Relaxed structures: Cd3HgS2Te2

Films of Cd3HgS2Te2 with (11-20) faces were cut to different thicknesses. Each has the bulk's composition, and bare surfaces. The in-plane lattice was held at the bulk's, and all atoms relaxed.

Cd3HgS2Te2 (P3m1), relaxed in HSE06:
{"group": "P3m1", "cell": {"a": 4.401, "c": 14.433}, "sites": [["Cd", "1a", 0, 0, 0.7631], ["Cd", "1c", "2/3", "1/3", 0.4877], ["Cd", "1c", "2/3", "1/3", 0.9871], ["Hg", "1a", 0, 0, 0.2629], ["S", "1a", 0, 0, 0.4402], ["S", "1a", 0, 0, 0.9394], ["Te", "1c", "2/3", "1/3", 0.1846], ["Te", "1c", "2/3", "1/3", 0.6849]]}

The (11-20) surface of Cd3HgS2Te2 (P3m1), 4.4 Å film, relaxed in HSE06:
16
Lattice="14.434 0 0 0 7.6217 0 0 0 15.1759" pbc="T T F"
Te 11.836 6.264 6.037
Te 4.63 6.317 6.053
S 1.048 3.858 6.611
S 8.266 3.898 6.593
Cd 14.358 6.001 7.148
Cd 7.147 6.032 7.171
Hg 10.647 4.115 7.329
Cd 3.413 4.165 7.294
Hg 10.647 0.304 7.847
Cd 3.413 0.354 7.882
Cd 7.147 2.221 8.005
Cd 14.358 2.19 8.028
S 1.048 0.047 8.565
S 8.266 0.087 8.583
Te 4.63 2.506 9.123
Te 11.836 2.453 9.139

The (11-20) surface of Cd3HgS2Te2 (P3m1), 4.4 Å film, relaxed in PBEsol:
16
Lattice="14.3109 0 0 0 7.5375 0 0 0 15.1759" pbc="T T F"
Te 11.748 6.178 6.036
Te 4.593 6.228 6.055
S 1.042 3.825 6.583
S 8.191 3.876 6.567
Cd 14.24 5.947 7.171
Cd 7.081 5.986 7.2
Cd 3.379 4.106 7.315
Hg 10.549 4.053 7.345
Hg 10.549 0.285 7.831
Cd 3.379 0.338 7.861
Cd 7.081 2.217 7.976
Cd 14.24 2.178 8.005
S 1.042 0.056 8.593
S 8.191 0.107 8.609
Te 11.748 2.409 9.14
Te 4.593 2.459 9.121

The (11-20) surface of Cd3HgS2Te2 (P3m1), 4.4 Å film, relaxed in r2SCAN:
16
Lattice="14.4261 0 0 0 7.6163 0 0 0 15.1759" pbc="T T F"
Te 4.628 6.314 6.047
Te 11.833 6.255 6.016
S 1.047 3.849 6.601
S 8.261 3.901 6.578
Cd 7.142 6.033 7.184
Cd 14.347 5.993 7.151
Hg 10.645 4.109 7.345
Cd 3.409 4.167 7.305
Hg 10.645 0.3 7.831
Cd 3.409 0.359 7.871
Cd 7.142 2.225 7.992
Cd 14.347 2.184 8.025
S 1.047 0.041 8.575
S 8.261 0.093 8.598
Te 4.628 2.505 9.129
Te 11.833 2.447 9.16

The (11-20) surface of Cd3HgS2Te2 (P3m1), 6.5 Å film, relaxed in HSE06:
24
Lattice="14.434 0 0 0 7.6217 0 0 0 17.3518" pbc="T T F"
Te 11.789 6.595 6.143
Te 4.544 6.564 6.155
S 0.959 3.733 6.55
S 8.152 3.732 6.554
Cd 3.361 4.188 6.833
Hg 10.536 4.277 6.836
Cd 7.097 5.937 6.983
Cd 14.343 5.928 6.961
Cd 7.561 2.432 8.676
Cd 0.307 2.474 8.676
Te 4.641 2.519 8.676
Te 11.837 2.582 8.676
S 0.97 7.531 8.676
Cd 3.588 7.489 8.676
S 8.211 7.515 8.676
Hg 10.922 7.498 8.676
Cd 7.097 5.937 10.369
Cd 14.343 5.928 10.391
Cd 3.361 4.188 10.519
Hg 10.536 4.277 10.516
S 0.959 3.733 10.802
S 8.152 3.732 10.798
Te 4.544 6.564 11.197
Te 11.789 6.595 11.209

The (11-20) surface of Cd3HgS2Te2 (P3m1), 6.5 Å film, relaxed in PBEsol:
24
Lattice="14.3109 0 0 0 7.5375 0 0 0 17.3518" pbc="T T F"
Te 4.509 6.505 6.172
Te 11.698 6.538 6.154
S 0.952 3.683 6.554
S 8.082 3.682 6.558
Cd 3.327 4.166 6.898
Hg 10.451 4.241 6.891
Cd 7.024 5.855 7.035
Cd 14.213 5.853 7.01
Cd 7.496 2.426 8.676
Cd 0.313 2.461 8.676
Te 4.611 2.47 8.676
Te 11.751 2.525 8.676
Cd 3.554 7.38 8.676
S 8.144 7.449 8.676
Hg 10.802 7.379 8.676
S 0.971 7.465 8.676
Cd 7.024 5.855 10.317
Cd 14.213 5.853 10.341
Cd 3.327 4.166 10.454
Hg 10.451 4.241 10.461
S 0.952 3.683 10.798
S 8.082 3.682 10.794
Te 4.509 6.505 11.18
Te 11.698 6.538 11.198

The (11-20) surface of Cd3HgS2Te2 (P3m1), 6.5 Å film, relaxed in r2SCAN:
24
Lattice="14.4261 0 0 0 7.6163 0 0 0 17.3518" pbc="T T F"
Te 4.54 6.569 6.149
Te 11.789 6.607 6.124
S 0.959 3.724 6.546
S 8.14 3.718 6.55
Cd 3.355 4.203 6.861
Hg 10.522 4.298 6.855
Cd 7.079 5.916 7.007
Cd 14.327 5.912 6.98
Cd 7.572 2.419 8.676
Cd 0.314 2.471 8.676
Te 4.648 2.514 8.676
Te 11.838 2.583 8.676
S 0.971 7.529 8.676
Cd 3.588 7.476 8.676
S 8.214 7.503 8.676
Hg 10.941 7.47 8.676
Cd 7.079 5.916 10.345
Cd 14.327 5.912 10.372
Cd 3.355 4.203 10.491
Hg 10.522 4.298 10.497
S 0.959 3.724 10.806
S 8.14 3.718 10.802
Te 4.54 6.569 11.202
Te 11.789 6.607 11.228

The (11-20) surface of Cd3HgS2Te2 (P3m1), 8.7 Å film, relaxed in HSE06:
32
Lattice="14.434 0 0 0 7.6217 0 0 0 19.5278" pbc="T T F"
Te 4.552 6.495 6
Te 11.794 6.496 5.981
S 0.948 3.803 6.635
S 8.14 3.805 6.639
Cd 3.353 4.226 6.965
Hg 10.543 4.274 6.959
Cd 7.026 5.978 7.104
Cd 14.272 5.969 7.089
Cd 3.529 7.544 8.397
Hg 10.791 7.559 8.357
Cd 0.257 2.473 8.647
Cd 7.498 2.465 8.664
S 0.962 7.577 8.696
S 8.187 7.575 8.693
Te 4.601 2.512 8.761
Te 11.803 2.546 8.753
S 0.962 3.766 10.832
S 8.187 3.764 10.835
Te 4.601 6.323 10.767
Te 11.803 6.357 10.775
Cd 0.257 6.284 10.88
Cd 7.498 6.276 10.863
Cd 3.529 3.733 11.13
Hg 10.791 3.748 11.17
Cd 7.026 2.167 12.423
Cd 14.272 2.159 12.439
Cd 3.353 0.416 12.562
Hg 10.543 0.463 12.569
S 0.948 7.613 12.893
S 8.14 7.616 12.889
Te 4.552 2.684 13.528
Te 11.794 2.685 13.547

The (11-20) surface of Cd3HgS2Te2 (P3m1), 8.7 Å film, relaxed in PBEsol:
32
Lattice="14.3109 0 0 0 7.5375 0 0 0 19.5278" pbc="T T F"
Te 4.514 6.423 6.018
Te 11.71 6.431 5.99
S 0.945 3.753 6.665
S 8.062 3.761 6.669
Hg 10.449 4.252 7.023
Cd 3.321 4.206 7.058
Cd 14.139 5.893 7.145
Cd 6.943 5.904 7.17
Cd 3.495 7.44 8.4
Hg 10.699 7.445 8.368
Cd 0.258 2.458 8.679
Cd 7.434 2.451 8.695
S 0.959 7.507 8.705
S 8.123 7.506 8.7
Te 4.569 2.465 8.792
Te 11.711 2.504 8.77
Te 4.569 6.234 10.736
S 0.959 3.738 10.823
S 8.123 3.737 10.827
Cd 0.258 6.227 10.849
Cd 7.434 6.22 10.833
Te 11.711 6.273 10.758
Cd 3.495 3.671 11.128
Hg 10.699 3.676 11.16
Cd 6.943 2.135 12.358
Cd 14.139 2.124 12.383
Cd 3.321 0.438 12.47
Hg 10.449 0.483 12.505
S 0.945 7.522 12.863
S 8.062 7.53 12.859
Te 4.514 2.655 13.51
Te 11.71 2.663 13.538

The (11-20) surface of Cd3HgS2Te2 (P3m1), 8.7 Å film, relaxed in r2SCAN:
32
Lattice="14.4261 0 0 0 7.6163 0 0 0 19.5278" pbc="T T F"
Te 4.545 6.492 5.987
Te 11.796 6.499 5.954
S 0.948 3.797 6.641
S 8.128 3.8 6.643
Cd 3.347 4.244 7.006
Hg 10.532 4.297 6.984
Cd 7.001 5.964 7.131
Cd 14.25 5.955 7.11
Hg 10.795 7.539 8.346
Cd 3.529 7.529 8.39
Cd 0.265 2.472 8.659
Cd 7.505 2.462 8.676
S 0.964 7.575 8.695
S 8.184 7.571 8.692
Te 4.605 2.503 8.769
Te 11.803 2.543 8.757
S 0.964 3.767 10.833
S 8.184 3.763 10.836
Te 4.605 6.311 10.758
Te 11.803 6.351 10.771
Cd 0.265 6.28 10.868
Cd 7.505 6.27 10.852
Cd 3.529 3.721 11.137
Hg 10.795 3.73 11.182
Cd 14.25 2.147 12.417
Cd 7.001 2.155 12.397
Cd 3.347 0.436 12.522
Hg 10.532 0.489 12.544
S 0.948 7.605 12.887
S 8.128 7.608 12.885
Te 4.545 2.684 13.541
Te 11.796 2.691 13.574

The (11-20) surface of Cd3HgS2Te2 (P3m1), 10.9 Å film, relaxed in HSE06:
40
Lattice="14.434 0 0 0 7.6217 0 0 0 21.7037" pbc="T T F"
Te 4.528 6.545 6.027
Te 11.788 6.569 6.013
S 0.906 3.796 6.652
S 8.077 3.799 6.66
Cd 3.313 4.242 6.849
Hg 10.456 4.351 6.816
Cd 6.987 5.982 7.136
Cd 14.251 5.965 7.113
Te 11.807 2.556 8.52
Cd 3.519 7.525 8.476
Hg 10.791 7.552 8.454
Te 4.611 2.498 8.568
Cd 0.248 2.486 8.712
Cd 7.492 2.47 8.736
S 0.949 7.58 8.731
S 8.175 7.572 8.732
Cd 3.536 3.726 10.852
Hg 10.818 3.723 10.852
S 0.967 3.769 10.852
S 8.202 3.767 10.852
Cd 0.241 6.283 10.852
Te 4.585 6.347 10.852
Cd 7.48 6.273 10.852
Te 11.794 6.381 10.852
Cd 0.248 2.486 12.992
Cd 7.492 2.47 12.968
S 0.949 7.58 12.972
S 8.175 7.572 12.971
Te 4.611 2.498 13.136
Te 11.807 2.556 13.184
Cd 3.519 7.525 13.228
Hg 10.791 7.552 13.249
Cd 6.987 5.982 14.568
Cd 14.251 5.965 14.591
Cd 3.313 4.242 14.855
Hg 10.456 4.351 14.888
S 8.077 3.799 15.044
S 0.906 3.796 15.051
Te 4.528 6.545 15.676
Te 11.788 6.569 15.69

The (11-20) surface of Cd3HgS2Te2 (P3m1), 10.9 Å film, relaxed in PBEsol:
40
Lattice="14.3109 0 0 0 7.5375 0 0 0 21.7037" pbc="T T F"
Te 11.709 6.514 6.042
Te 4.491 6.482 6.069
S 0.895 3.741 6.688
S 7.996 3.752 6.699
Cd 3.274 4.223 6.944
Hg 10.353 4.34 6.882
Cd 6.904 5.905 7.222
Cd 14.12 5.885 7.191
Te 11.716 2.523 8.529
Cd 3.485 7.424 8.502
Hg 10.69 7.452 8.473
Te 4.582 2.454 8.594
Cd 0.245 2.459 8.745
Cd 7.428 2.449 8.772
S 0.946 7.502 8.763
S 8.108 7.497 8.764
S 0.968 3.727 10.852
Cd 3.513 3.674 10.852
S 8.148 3.732 10.852
Hg 10.745 3.676 10.852
Cd 0.243 6.204 10.852
Cd 7.416 6.197 10.852
Te 4.555 6.272 10.852
Te 11.706 6.317 10.852
Cd 7.428 2.449 12.932
S 0.946 7.502 12.94
S 8.108 7.497 12.939
Cd 0.245 2.459 12.958
Te 4.582 2.454 13.11
Te 11.716 2.523 13.175
Cd 3.485 7.424 13.201
Hg 10.69 7.452 13.231
Cd 6.904 5.905 14.482
Cd 14.12 5.885 14.512
Cd 3.274 4.223 14.759
Hg 10.353 4.34 14.822
S 0.895 3.741 15.015
S 7.996 3.752 15.004
Te 4.491 6.482 15.635
Te 11.709 6.514 15.662

The (11-20) surface of Cd3HgS2Te2 (P3m1), 10.9 Å film, relaxed in r2SCAN:
40
Lattice="14.4261 0 0 0 7.6163 0 0 0 21.7037" pbc="T T F"
Te 4.519 6.546 6.02
Te 11.797 6.583 5.992
S 0.904 3.785 6.658
S 8.055 3.789 6.667
Hg 10.42 4.402 6.821
Cd 3.304 4.258 6.885
Cd 14.232 5.945 7.142
Cd 6.957 5.966 7.171
Te 11.805 2.567 8.496
Cd 3.518 7.512 8.476
Hg 10.801 7.543 8.451
Te 4.617 2.489 8.568
Cd 0.248 2.478 8.724
S 0.951 7.574 8.737
S 8.174 7.562 8.737
Cd 7.498 2.459 8.751
Cd 3.542 3.714 10.852
Hg 10.837 3.696 10.852
S 0.972 3.765 10.852
S 8.205 3.764 10.852
Cd 0.25 6.272 10.852
Te 4.589 6.338 10.852
Cd 7.486 6.26 10.852
Te 11.797 6.376 10.852
Cd 0.248 2.478 12.98
Cd 7.498 2.459 12.952
S 0.951 7.574 12.966
S 8.174 7.562 12.966
Te 4.617 2.489 13.136
Te 11.805 2.567 13.208
Cd 3.518 7.512 13.228
Hg 10.801 7.543 13.253
Cd 6.957 5.966 14.533
Cd 14.232 5.945 14.562
Cd 3.304 4.258 14.819
Hg 10.42 4.402 14.883
S 0.904 3.785 15.045
S 8.055 3.789 15.037
Te 4.519 6.546 15.683
Te 11.797 6.583 15.712
